Relaxed structures: Ge

In pure Ge, one Ge atom in 32 (site 2 of 2) was replaced by Ti, Br or Ru. All runs used one cell of 32 atoms, in which the atoms and the lattice relaxed.

Ge (P63/mmc), relaxed in HSEsol+SOC:
{"group": "P6_3/mmc", "cell": {"a": 3.975, "c": 13.052}, "sites": [["Ge", "4e", 0, 0, 0.0932], ["Ge", "4f", "1/3", "2/3", 0.6559]]}

Ti substituting for Ge (site 2 of 2) in Ge (P63/mmc), 1 in 32, relaxed in r2SCAN:
{"group": "P3m1", "cell": {"a": 8.03, "c": 13.206}, "sites": [["Ge", "1a", 0, 0, 0.351], ["Ge", "1b", "1/3", "2/3", 0.0936], ["Ge", "1b", "1/3", "2/3", 0.4056], ["Ge", "1b", "1/3", "2/3", 0.5923], ["Ge", "1b", "1/3", "2/3", 0.9072], ["Ge", "1c", "2/3", "1/3", 0.6558], ["Ge", "1c", "2/3", "1/3", 0.8417], ["Ge", "3d", 0.1669, 0.3339, 0.6558], ["Ge", "3d", 0.167, 0.334, 0.8438], ["Ge", "3d", 0.3344, 0.1672, 0.5944], ["Ge", "3d", 0.3352, 0.1676, 0.4088], ["Ge", "3d", 0.3352, 0.1676, 0.9048], ["Ge", "3d", 0.3356, 0.1678, 0.0902], ["Ge", "3d", 0.5004, 0.0008, 0.3439], ["Ge", "3d", 0.5006, 0.0012, 0.1554], ["Ti", "1a", 0, 0, 0.1613]]}

Ti substituting for Ge (site 2 of 2) in Ge (P63/mmc), 1 in 32, relaxed in PBEsol:
{"group": "P3m1", "cell": {"a": 8.021, "c": 13.208}, "sites": [["Ge", "1a", 0, 0, 0.3519], ["Ge", "1b", "1/3", "2/3", 0.094], ["Ge", "1b", "1/3", "2/3", 0.4052], ["Ge", "1b", "1/3", "2/3", 0.5918], ["Ge", "1b", "1/3", "2/3", 0.908], ["Ge", "1c", "2/3", "1/3", 0.6567], ["Ge", "1c", "2/3", "1/3", 0.8421], ["Ge", "3d", 0.167, 0.3339, 0.6559], ["Ge", "3d", 0.1672, 0.3343, 0.8437], ["Ge", "3d", 0.3317, 0.1659, 0.0902], ["Ge", "3d", 0.3348, 0.1674, 0.5944], ["Ge", "3d", 0.3349, 0.1675, 0.9049], ["Ge", "3d", 0.3358, 0.1679, 0.4088], ["Ge", "3d", 0.5004, 0.0008, 0.343], ["Ge", "3d", 0.501, 0.002, 0.1547], ["Ti", "1a", 0, 0, 0.1635]]}

Ti substituting for Ge (site 2 of 2) in Ge (P63/mmc), 1 in 32, relaxed in HSE06:
{"group": "P3m1", "cell": {"a": 8.044, "c": 13.24}, "sites": [["Ge", "1a", 0, 0, 0.3509], ["Ge", "1b", "1/3", "2/3", 0.0936], ["Ge", "1b", "1/3", "2/3", 0.4057], ["Ge", "1b", "1/3", "2/3", 0.5924], ["Ge", "1b", "1/3", "2/3", 0.9073], ["Ge", "1c", "2/3", "1/3", 0.6559], ["Ge", "1c", "2/3", "1/3", 0.8417], ["Ge", "3d", 0.1669, 0.3338, 0.6558], ["Ge", "3d", 0.167, 0.334, 0.8438], ["Ge", "3d", 0.3343, 0.1672, 0.5943], ["Ge", "3d", 0.3351, 0.1676, 0.9048], ["Ge", "3d", 0.3351, 0.1676, 0.4087], ["Ge", "3d", 0.3366, 0.1683, 0.0903], ["Ge", "3d", 0.5004, 0.0008, 0.3439], ["Ge", "3d", 0.5005, 0.001, 0.1557], ["Ti", "1a", 0, 0, 0.1606]]}

Ti substituting for Ge (site 2 of 2) in Ge (P63/mmc), 1 in 32, relaxed in HSEsol+SOC:
{"group": "P3m1", "cell": {"a": 7.97, "c": 13.12}, "sites": [["Ge", "1a", 0, 0, 0.3514], ["Ge", "1b", "1/3", "2/3", 0.0935], ["Ge", "1b", "1/3", "2/3", 0.4057], ["Ge", "1b", "1/3", "2/3", 0.5923], ["Ge", "1b", "1/3", "2/3", 0.9072], ["Ge", "1c", "2/3", "1/3", 0.6561], ["Ge", "1c", "2/3", "1/3", 0.8419], ["Ge", "3d", 0.1669, 0.3339, 0.6557], ["Ge", "3d", 0.167, 0.3341, 0.8437], ["Ge", "3d", 0.3345, 0.1673, 0.5944], ["Ge", "3d", 0.3349, 0.1674, 0.9047], ["Ge", "3d", 0.3355, 0.1678, 0.4088], ["Ge", "3d", 0.3364, 0.1682, 0.0901], ["Ge", "3d", 0.5004, 0.0007, 0.3438], ["Ge", "3d", 0.5005, 0.0009, 0.1556], ["Ti", "1a", 0, 0, 0.1612]]}

Br substituting for Ge (site 2 of 2) in Ge (P63/mmc), 1 in 32, relaxed in r2SCAN (doubtful: the cell, or its vacuum, may be too small for this result):
{"group": "P3m1", "cell": {"a": 8.108, "c": 13.293}, "sites": [["Br", "1a", 0, 0, 0.1784], ["Ge", "1a", 0, 0, 0.3606], ["Ge", "1b", "1/3", "2/3", 0.0884], ["Ge", "1b", "1/3", "2/3", 0.4113], ["Ge", "1b", "1/3", "2/3", 0.5966], ["Ge", "1b", "1/3", "2/3", 0.9031], ["Ge", "1c", "2/3", "1/3", 0.6459], ["Ge", "1c", "2/3", "1/3", 0.8293], ["Ge", "3d", 0.0019, 0.5009, 0.3496], ["Ge", "3d", 0.0128, 0.5064, 0.1632], ["Ge", "3d", 0.1664, 0.3328, 0.8452], ["Ge", "3d", 0.1665, 0.3329, 0.6566], ["Ge", "3d", 0.3309, 0.1655, 0.5938], ["Ge", "3d", 0.3362, 0.1681, 0.4089], ["Ge", "3d", 0.3414, 0.1707, 0.8994], ["Ge", "3d", 0.4277, 0.2138, 0.0787]]}

Br substituting for Ge (site 2 of 2) in Ge (P63/mmc), 1 in 32, relaxed in PBEsol (doubtful: the cell, or its vacuum, may be too small for this result):
{"group": "P3m1", "cell": {"a": 8.107, "c": 13.25}, "sites": [["Br", "1a", 0, 0, 0.174], ["Ge", "1a", 0, 0, 0.358], ["Ge", "1b", "1/3", "2/3", 0.0875], ["Ge", "1b", "1/3", "2/3", 0.4122], ["Ge", "1b", "1/3", "2/3", 0.5978], ["Ge", "1b", "1/3", "2/3", 0.9018], ["Ge", "1c", "2/3", "1/3", 0.6447], ["Ge", "1c", "2/3", "1/3", 0.8295], ["Ge", "3d", 0.0023, 0.5011, 0.3502], ["Ge", "3d", 0.0142, 0.5071, 0.1635], ["Ge", "3d", 0.1659, 0.3318, 0.8457], ["Ge", "3d", 0.1662, 0.3324, 0.6569], ["Ge", "3d", 0.3301, 0.1651, 0.5936], ["Ge", "3d", 0.3357, 0.1678, 0.4081], ["Ge", "3d", 0.3417, 0.1708, 0.9], ["Ge", "3d", 0.4245, 0.2122, 0.0802]]}

Br substituting for Ge (site 2 of 2) in Ge (P63/mmc), 1 in 32, relaxed in HSE06 (doubtful: the cell, or its vacuum, may be too small for this result):
{"group": "P3m1", "cell": {"a": 8.11, "c": 13.369}, "sites": [["Br", "1a", 0, 0, 0.1807], ["Ge", "1a", 0, 0, 0.3609], ["Ge", "1b", "1/3", "2/3", 0.0879], ["Ge", "1b", "1/3", "2/3", 0.4116], ["Ge", "1b", "1/3", "2/3", 0.5961], ["Ge", "1b", "1/3", "2/3", 0.9031], ["Ge", "1c", "2/3", "1/3", 0.6467], ["Ge", "1c", "2/3", "1/3", 0.8295], ["Ge", "3d", 0.0018, 0.5009, 0.3493], ["Ge", "3d", 0.0129, 0.5065, 0.1632], ["Ge", "3d", 0.1666, 0.3331, 0.8446], ["Ge", "3d", 0.1666, 0.3332, 0.6566], ["Ge", "3d", 0.3311, 0.1656, 0.5937], ["Ge", "3d", 0.3367, 0.1683, 0.4096], ["Ge", "3d", 0.3416, 0.1708, 0.8994], ["Ge", "3d", 0.4285, 0.2143, 0.078]]}

Ru substituting for Ge (site 2 of 2) in Ge (P63/mmc), 1 in 32, relaxed in r2SCAN:
{"group": "P3m1", "cell": {"a": 7.992, "c": 13.14}, "sites": [["Ge", "1a", 0, 0, 0.3389], ["Ge", "1b", "1/3", "2/3", 0.0939], ["Ge", "1b", "1/3", "2/3", 0.4069], ["Ge", "1b", "1/3", "2/3", 0.5933], ["Ge", "1b", "1/3", "2/3", 0.9073], ["Ge", "1c", "2/3", "1/3", 0.656], ["Ge", "1c", "2/3", "1/3", 0.8453], ["Ge", "3d", 0.0002, 0.5001, 0.3439], ["Ge", "3d", 0.0007, 0.5004, 0.1562], ["Ge", "3d", 0.1665, 0.333, 0.656], ["Ge", "3d", 0.1667, 0.3334, 0.844], ["Ge", "3d", 0.3235, 0.1617, 0.0946], ["Ge", "3d", 0.332, 0.166, 0.9073], ["Ge", "3d", 0.3323, 0.1662, 0.4059], ["Ge", "3d", 0.333, 0.1665, 0.5928], ["Ru", "1a", 0, 0, 0.1562]]}

Ru substituting for Ge (site 2 of 2) in Ge (P63/mmc), 1 in 32, relaxed in PBEsol:
{"group": "P3m1", "cell": {"a": 7.99, "c": 13.118}, "sites": [["Ge", "1a", 0, 0, 0.3383], ["Ge", "1b", "1/3", "2/3", 0.094], ["Ge", "1b", "1/3", "2/3", 0.4068], ["Ge", "1b", "1/3", "2/3", 0.5935], ["Ge", "1b", "1/3", "2/3", 0.9073], ["Ge", "1c", "2/3", "1/3", 0.6561], ["Ge", "1c", "2/3", "1/3", 0.8457], ["Ge", "3d", 0.0003, 0.5001, 0.3437], ["Ge", "3d", 0.0006, 0.5003, 0.1559], ["Ge", "3d", 0.1665, 0.3329, 0.656], ["Ge", "3d", 0.1667, 0.3334, 0.8441], ["Ge", "3d", 0.3213, 0.1607, 0.0951], ["Ge", "3d", 0.3317, 0.1659, 0.9074], ["Ge", "3d", 0.3323, 0.1661, 0.4056], ["Ge", "3d", 0.333, 0.1665, 0.5928], ["Ru", "1a", 0, 0, 0.1567]]}

Ru substituting for Ge (site 2 of 2) in Ge (P63/mmc), 1 in 32, relaxed in r2SCAN+rVV10:
{"group": "P3m1", "cell": {"a": 7.963, "c": 13.095}, "sites": [["Ge", "1a", 0, 0, 0.3389], ["Ge", "1b", "1/3", "2/3", 0.0939], ["Ge", "1b", "1/3", "2/3", 0.4069], ["Ge", "1b", "1/3", "2/3", 0.5933], ["Ge", "1b", "1/3", "2/3", 0.9073], ["Ge", "1c", "2/3", "1/3", 0.6559], ["Ge", "1c", "2/3", "1/3", 0.8452], ["Ge", "3d", 0.0001, 0.5001, 0.3438], ["Ge", "3d", 0.0007, 0.5004, 0.1562], ["Ge", "3d", 0.1665, 0.333, 0.6561], ["Ge", "3d", 0.1667, 0.3334, 0.844], ["Ge", "3d", 0.3237, 0.1618, 0.0946], ["Ge", "3d", 0.3321, 0.166, 0.9074], ["Ge", "3d", 0.3323, 0.1661, 0.4059], ["Ge", "3d", 0.333, 0.1665, 0.5928], ["Ru", "1a", 0, 0, 0.1562]]}

Ru substituting for Ge (site 2 of 2) in Ge (P63/mmc), 1 in 32, relaxed in HSE06:
{"group": "P3m1", "cell": {"a": 8.012, "c": 13.152}, "sites": [["Ge", "1a", 0, 0, 0.34], ["Ge", "1b", "1/3", "2/3", 0.0938], ["Ge", "1b", "1/3", "2/3", 0.4068], ["Ge", "1b", "1/3", "2/3", 0.5935], ["Ge", "1b", "1/3", "2/3", 0.907], ["Ge", "1c", "2/3", "1/3", 0.6555], ["Ge", "1c", "2/3", "1/3", 0.8458], ["Ge", "3d", 0.0005, 0.5002, 0.3443], ["Ge", "3d", 0.0012, 0.5006, 0.1566], ["Ge", "3d", 0.1667, 0.3334, 0.6555], ["Ge", "3d", 0.167, 0.334, 0.8439], ["Ge", "3d", 0.3244, 0.1622, 0.0944], ["Ge", "3d", 0.3312, 0.1656, 0.9066], ["Ge", "3d", 0.3324, 0.1662, 0.5933], ["Ge", "3d", 0.3333, 0.1667, 0.4057], ["Ru", "1a", 0, 0, 0.1569]]}
